Relaxed structures: Ta2Nb4As3P3

In Ta2Nb4As3P3, one P atom in 9 (next to 3 Nb and 3 Ta) was replaced by Si, Ge or Sb. All runs used one cell of 36 atoms, in which the atoms and the lattice relaxed.

Ta2Nb4As3P3 (C2), relaxed in r2SCAN:
{"group": "C2", "cell": {"a": 4.795, "b": 11.615, "c": 7.553, "beta": 107.79}, "sites": [["As", "2a", 0, 0.2495, 0], ["As", "4c", 0.1656, 0.7505, 0.3334], ["Nb", "2a", 0, 0.8377, 0], ["Nb", "2b", 0, 0.0796, 0.5], ["Nb", "4c", 0.1653, 0.338, 0.333], ["P", "2b", 0, 0.5011, 0.5], ["P", "4c", 0.1663, 0.0009, 0.8337], ["Ta", "4c", 0.1654, 0.5787, 0.8334]]}

Ta2Nb4As3P3 (C2), relaxed in PBEsol:
{"group": "C2", "cell": {"a": 4.772, "b": 11.459, "c": 7.508, "beta": 107.6}, "sites": [["As", "2a", 0, 0.25, 0], ["As", "4c", 0.166, 0.7507, 0.3335], ["Nb", "2a", 0, 0.8374, 0], ["Nb", "2b", 0, 0.0794, 0.5], ["Nb", "4c", 0.1656, 0.3377, 0.3331], ["P", "2b", 0, 0.5014, 0.5], ["P", "4c", 0.166, 0.0011, 0.8334], ["Ta", "4c", 0.1654, 0.5785, 0.8334]]}

Ta2Nb4As3P3 (C2), relaxed in r2SCAN+D3(BJ)-ATM:
{"group": "C2", "cell": {"a": 4.782, "b": 11.565, "c": 7.53, "beta": 107.73}, "sites": [["As", "2a", 0, 0.2496, 0], ["As", "4c", 0.1657, 0.7505, 0.3334], ["Nb", "2a", 0, 0.8377, 0], ["Nb", "2b", 0, 0.0796, 0.5], ["Nb", "4c", 0.1654, 0.3379, 0.333], ["P", "2b", 0, 0.5012, 0.5], ["P", "4c", 0.1663, 0.001, 0.8337], ["Ta", "4c", 0.1654, 0.5787, 0.8334]]}

Si substituting for P (next to 3 Nb and 3 Ta) in Ta2Nb4As3P3 (C2), 1 in 9, relaxed in r2SCAN:
36
Lattice="-0.0387 -5.7903 7.2134 -0.0385 5.7896 7.2129 -7.2138 -5.79 0.0389" pbc="T T T"
Ta -1.25 -0.913 1.205
Nb -4.802 -3.9 2.442
As -2.405 -2.904 2.423
Nb -3.623 -0.92 3.629
P -1.214 -0.015 3.606
Nb -6.028 -6.715 3.673
Nb -2.436 -3.923 4.823
As -4.834 -2.904 4.841
As -0.037 -2.905 4.804
Nb -0.03 1.877 4.81
Ta -3.635 -6.699 6.032
Ta -6.04 -0.913 6.011
Ta -1.231 -0.91 6.014
P -3.643 -0.013 6.04
P -6.045 -5.799 6.058
As -4.853 -8.695 7.244
Nb -4.851 -3.909 7.242
Nb -0.052 -3.901 7.2
As -2.449 -2.894 7.22
Nb -2.443 1.88 7.226
As -7.251 -2.872 7.253
Ta -6.063 -6.708 8.447
P -3.667 -5.8 8.436
Ta -3.624 -0.913 8.436
P -1.237 -0.009 8.415
Si -6.06 -0.022 8.452
Nb -2.451 -3.914 9.627
As -4.857 -2.883 9.641
As -7.256 -8.706 9.651
Nb -7.255 -3.911 9.651
P -6.066 -5.803 10.84
Nb -1.259 -0.92 10.824
P -3.667 -0.016 10.838
Nb -4.88 -3.914 12.05
As -2.474 -2.902 12.035
P -1.271 -0.014 13.233

Si substituting for P (next to 3 Nb and 3 Ta) in Ta2Nb4As3P3 (C2), 1 in 9, relaxed in PBEsol:
36
Lattice="-0.0509 -5.7169 7.1755 -0.0509 5.7166 7.1753 -7.176 -5.7167 0.051" pbc="T T T"
Ta -1.25 -0.899 1.201
Nb -4.78 -3.846 2.44
As -2.398 -2.872 2.416
Nb -3.609 -0.906 3.616
P -1.213 -0.018 3.587
Nb -6.003 -6.627 3.669
Nb -2.431 -3.87 4.802
As -4.815 -2.871 4.823
As -0.044 -2.872 4.777
Nb -0.038 1.858 4.785
Ta -3.627 -6.61 6.007
P -6.024 -5.728 6.036
Ta -6.018 -0.898 5.986
Ta -1.236 -0.896 5.984
P -3.635 -0.015 6.012
As -4.841 -8.592 7.215
Nb -4.839 -3.854 7.213
Nb -0.066 -3.847 7.161
As -2.448 -2.864 7.186
As -7.225 -2.839 7.228
Nb -2.443 1.861 7.192
Ta -6.046 -6.62 8.413
P -3.664 -5.728 8.401
Ta -3.616 -0.898 8.397
Si -6.044 -0.028 8.42
P -1.245 -0.011 8.374
As -7.235 -8.6 9.613
Nb -7.234 -3.856 9.612
Nb -2.456 -3.859 9.582
As -4.85 -2.847 9.6
P -6.052 -5.732 10.793
Nb -1.27 -0.903 10.769
P -3.667 -0.02 10.787
Nb -4.874 -3.859 11.994
As -2.48 -2.867 11.975
P -1.285 -0.017 13.164

Si substituting for P (next to 3 Nb and 3 Ta) in Ta2Nb4As3P3 (C2), 1 in 9, relaxed in r2SCAN+D3(BJ)-ATM:
36
Lattice="-0.0398 -5.7648 7.1944 -0.0394 5.7636 7.1935 -7.1948 -5.7645 0.04" pbc="T T T"
Ta -1.247 -0.908 1.201
Nb -4.789 -3.882 2.437
As -2.4 -2.892 2.417
Nb -3.614 -0.916 3.62
P -1.211 -0.016 3.596
Nb -6.012 -6.685 3.664
Nb -2.43 -3.904 4.811
As -4.822 -2.891 4.829
As -0.037 -2.892 4.791
Nb -0.031 1.869 4.797
Ta -3.627 -6.67 6.017
P -6.03 -5.775 6.043
Ta -6.025 -0.908 5.995
Ta -1.229 -0.906 5.999
P -3.635 -0.014 6.024
As -4.842 -8.658 7.226
Nb -4.839 -3.89 7.224
Nb -0.053 -3.883 7.181
As -7.232 -2.86 7.235
As -2.443 -2.882 7.201
Nb -2.437 1.873 7.207
Ta -6.048 -6.679 8.426
P -3.659 -5.775 8.414
Ta -3.615 -0.909 8.415
Si -6.045 -0.024 8.43
P -1.235 -0.01 8.393
As -7.238 -8.669 9.627
Nb -7.237 -3.893 9.626
Nb -2.446 -3.895 9.602
As -4.846 -2.871 9.617
P -6.051 -5.778 10.812
Nb -1.257 -0.916 10.795
P -3.658 -0.017 10.81
Nb -4.868 -3.896 12.018
As -2.469 -2.89 12.003
P -1.27 -0.015 13.197

Ge substituting for P (next to 3 Nb and 3 Ta) in Ta2Nb4As3P3 (C2), 1 in 9, relaxed in r2SCAN:
36
Lattice="-0.035 -5.7945 7.2198 -0.0355 5.7945 7.2199 -7.2203 -5.7942 0.0352" pbc="T T T"
Ta -1.273 -0.918 1.201
As -2.403 -2.907 2.425
Nb -4.793 -3.891 2.454
Nb -3.625 -0.921 3.63
P -1.212 -0.019 3.607
Nb -6.027 -6.725 3.695
Nb -2.436 -3.925 4.827
As -4.835 -2.907 4.846
As -0.035 -2.908 4.805
Nb -0.029 1.877 4.813
Ta -3.636 -6.704 6.037
Ta -6.047 -0.918 5.99
Ta -1.23 -0.91 6.02
P -3.646 -0.017 6.046
P -6.049 -5.801 6.065
Nb -4.855 -3.91 7.25
Nb -0.061 -3.891 7.195
As -2.45 -2.897 7.225
Nb -2.444 1.881 7.231
As -0.037 2.922 7.218
As -4.856 -8.7 7.251
P -3.671 -5.801 8.443
Ta -3.6 -0.918 8.447
P -1.229 -0.006 8.42
Ta -6.064 -6.713 8.451
Ge -6.061 -0.027 8.456
Nb -2.447 -3.917 9.636
As -7.255 -8.711 9.654
Nb -7.255 -3.912 9.653
As -4.853 -2.884 9.652
P -6.064 -5.804 10.842
Nb -1.254 -0.92 10.833
P -3.662 -0.014 10.849
As -2.47 -2.905 12.045
Nb -4.878 -3.917 12.061
P -1.267 -0.012 13.243

Ge substituting for P (next to 3 Nb and 3 Ta) in Ta2Nb4As3P3 (C2), 1 in 9, relaxed in PBEsol:
36
Lattice="-0.046 -5.7216 7.1818 -0.0464 5.7217 7.1819 -7.1823 -5.7214 0.0462" pbc="T T T"
Ta -1.272 -0.904 1.196
As -2.396 -2.875 2.418
Nb -4.772 -3.838 2.45
Nb -3.61 -0.906 3.617
P -1.21 -0.022 3.588
Nb -6.001 -6.637 3.689
Nb -2.429 -3.872 4.805
As -4.815 -2.875 4.828
As -0.042 -2.876 4.778
Nb -0.035 1.859 4.787
Ta -3.627 -6.616 6.012
P -6.027 -5.73 6.042
Ta -6.025 -0.904 5.964
Ta -1.233 -0.896 5.989
P -3.637 -0.018 6.018
As -4.843 -8.599 7.221
Nb -4.841 -3.855 7.22
Nb -0.073 -3.838 7.156
As -2.449 -2.867 7.19
Nb -2.443 1.862 7.197
As -0.049 2.881 7.179
Ta -6.046 -6.625 8.416
P -3.668 -5.73 8.408
Ta -3.591 -0.904 8.408
Ge -6.043 -0.034 8.423
P -1.235 -0.008 8.379
As -7.232 -8.607 9.614
Nb -7.231 -3.857 9.613
Nb -2.45 -3.863 9.589
As -4.843 -2.849 9.61
P -6.048 -5.733 10.792
Nb -1.263 -0.904 10.776
P -3.66 -0.019 10.797
Nb -4.87 -3.863 12.004
As -2.474 -2.87 11.984
P -1.28 -0.016 13.173

Ge substituting for P (next to 3 Nb and 3 Ta) in Ta2Nb4As3P3 (C2), 1 in 9, relaxed in r2SCAN+D3(BJ)-ATM:
36
Lattice="-0.0359 -5.7703 7.2003 -0.036 5.7698 7.1999 -7.2007 -5.77 0.0361" pbc="T T T"
Ta -1.27 -0.914 1.198
Nb -4.781 -3.874 2.448
As -2.397 -2.896 2.419
Nb -3.615 -0.917 3.621
P -1.209 -0.02 3.597
Nb -6.012 -6.696 3.686
Nb -2.429 -3.907 4.814
As -4.822 -2.895 4.833
As -0.036 -2.896 4.792
Nb -0.029 1.871 4.8
Ta -3.627 -6.676 6.021
P -6.033 -5.778 6.05
Ta -6.031 -0.914 5.974
Ta -1.227 -0.906 6.003
P -3.637 -0.018 6.03
As -4.844 -8.665 7.232
Nb -4.842 -3.892 7.23
Nb -0.061 -3.874 7.176
As -2.444 -2.886 7.205
Nb -2.438 1.874 7.212
As -0.038 2.909 7.198
Ta -6.049 -6.685 8.429
P -3.663 -5.778 8.421
Ta -3.591 -0.914 8.424
Ge -6.045 -0.029 8.434
P -1.227 -0.007 8.398
As -7.237 -8.676 9.629
Nb -7.236 -3.894 9.628
Nb -2.441 -3.899 9.609
As -4.841 -2.872 9.626
P -6.049 -5.781 10.813
Nb -1.252 -0.917 10.803
P -3.654 -0.016 10.819
Nb -4.866 -3.9 12.028
As -2.465 -2.894 12.012
P -1.266 -0.014 13.206

Sb substituting for P (next to 3 Nb and 3 Ta) in Ta2Nb4As3P3 (C2), 1 in 9, relaxed in r2SCAN:
36
Lattice="-0.0285 -5.8283 7.2435 -0.0286 5.8282 7.2434 -7.2449 -5.8282 0.0286" pbc="T T T"
Ta -1.357 -0.952 1.186
As -2.4 -2.936 2.436
Nb -4.782 -3.868 2.483
Nb -3.634 -0.928 3.639
P -1.214 -0.032 3.618
Nb -6.027 -6.79 3.778
Nb -2.439 -3.945 4.841
As -0.036 -2.935 4.81
Nb -0.028 1.883 4.822
As -4.842 -2.935 4.867
Ta -6.081 -0.951 5.922
Ta -1.228 -0.917 6.038
Ta -3.645 -6.736 6.056
P -6.069 -5.822 6.098
P -3.653 -0.032 6.064
Nb -0.08 -3.866 7.192
As -2.462 -2.925 7.241
Nb -2.453 1.887 7.249
As -0.05 2.933 7.221
As -4.869 -8.734 7.273
Nb -4.875 -3.926 7.279
P -1.206 0.008 8.441
Ta -6.077 -6.74 8.473
P -3.697 -5.821 8.472
Ta -3.523 -0.951 8.491
Sb -6.075 -0.051 8.478
As -7.268 -8.744 9.676
Nb -7.259 -3.927 9.667
Nb -2.439 -3.946 9.668
As -4.841 -2.906 9.698
P -6.07 -5.823 10.851
Nb -1.245 -0.918 10.865
P -3.657 -0.008 10.888
Nb -4.88 -3.946 12.103
As -2.468 -2.923 12.082
P -1.266 -0.007 13.279

Sb substituting for P (next to 3 Nb and 3 Ta) in Ta2Nb4As3P3 (C2), 1 in 9, relaxed in PBEsol:
36
Lattice="-0.044 -5.7447 7.2098 -0.0439 5.7443 7.2095 -7.2112 -5.7446 0.0441" pbc="T T T"
Ta -1.356 -0.935 1.179
As -2.394 -2.898 2.433
Nb -4.764 -3.81 2.483
Nb -3.624 -0.911 3.631
P -1.213 -0.038 3.6
Nb -6.004 -6.689 3.776
Nb -2.437 -3.887 4.823
As -0.046 -2.898 4.786
Nb -0.037 1.86 4.797
As -4.826 -2.898 4.855
Ta -6.068 -0.935 5.906
Ta -3.644 -6.636 6.038
Ta -1.236 -0.901 6.012
P -3.652 -0.036 6.044
P -6.055 -5.739 6.084
Nb -0.096 -3.808 7.158
As -2.467 -2.89 7.21
Nb -2.459 1.864 7.221
As -0.067 2.887 7.186
As -4.864 -8.616 7.251
Nb -4.87 -3.863 7.257
Ta -6.067 -6.643 8.447
P -3.702 -5.737 8.445
P -1.215 0.008 8.405
Ta -3.523 -0.934 8.461
Sb -6.066 -0.06 8.454
As -7.254 -8.623 9.646
Nb -7.245 -3.865 9.636
Nb -2.447 -3.884 9.628
As -4.838 -2.866 9.666
P -6.063 -5.741 10.81
Nb -1.261 -0.901 10.814
P -3.662 -0.013 10.846
As -2.48 -2.882 12.03
Nb -4.882 -3.885 12.059
P -1.289 -0.011 13.216

Sb substituting for P (next to 3 Nb and 3 Ta) in Ta2Nb4As3P3 (C2), 1 in 9, relaxed in r2SCAN+D3(BJ)-ATM:
36
Lattice="-0.0332 -5.8 7.2249 -0.0333 5.7997 7.2246 -7.2263 -5.7998 0.0334" pbc="T T T"
Ta -1.354 -0.947 1.183
As -2.395 -2.922 2.433
Nb -4.771 -3.848 2.48
Nb -3.627 -0.923 3.632
P -1.213 -0.034 3.609
Nb -6.013 -6.756 3.773
Nb -2.436 -3.926 4.83
As -0.039 -2.921 4.797
Nb -0.03 1.875 4.809
As -4.832 -2.921 4.858
Ta -6.07 -0.946 5.911
Ta -3.641 -6.704 6.043
Ta -1.229 -0.913 6.024
P -6.058 -5.794 6.087
P -3.648 -0.033 6.051
Nb -0.085 -3.846 7.174
As -2.46 -2.911 7.223
Nb -2.451 1.879 7.232
As -0.054 2.919 7.203
As -4.862 -8.693 7.258
Nb -4.868 -3.906 7.264
P -1.208 0.007 8.42
Ta -6.067 -6.709 8.456
P -3.693 -5.793 8.454
Ta -3.519 -0.946 8.472
Sb -6.065 -0.053 8.461
Nb -7.247 -3.907 9.647
Nb -2.439 -3.925 9.644
As -7.255 -8.702 9.656
As -4.835 -2.892 9.676
P -6.061 -5.795 10.827
Nb -1.249 -0.914 10.837
P -3.654 -0.009 10.863
Nb -4.875 -3.926 12.075
As -2.469 -2.908 12.052
P -1.272 -0.008 13.245
